Relaxed structures: BaGe2

In BaGe2, a fraction x of the Ge atoms was replaced by Si. Every composition used one cell of 12 atoms with 8 of these sites, and the atoms and the lattice relaxed.

BaGe2 (Fddd), relaxed in PBEsol (VASP):
{"group": "Fddd", "origin": 2, "cell": {"a": 6.689, "b": 6.689, "c": 14.647}, "sites": [["Ba", "8b", 0.125, 0.125, 0.625], ["Ge", "16g", 0.125, 0.125, 0.0413]]}

BaSi2 (Fddd), relaxed in PBEsol (VASP):
{"group": "Fddd", "origin": 2, "cell": {"a": 6.511, "b": 6.513, "c": 14.084}, "sites": [["Ba", "8a", 0.125, 0.125, 0.125], ["Si", "16g", 0.125, 0.125, 0.5419]]}
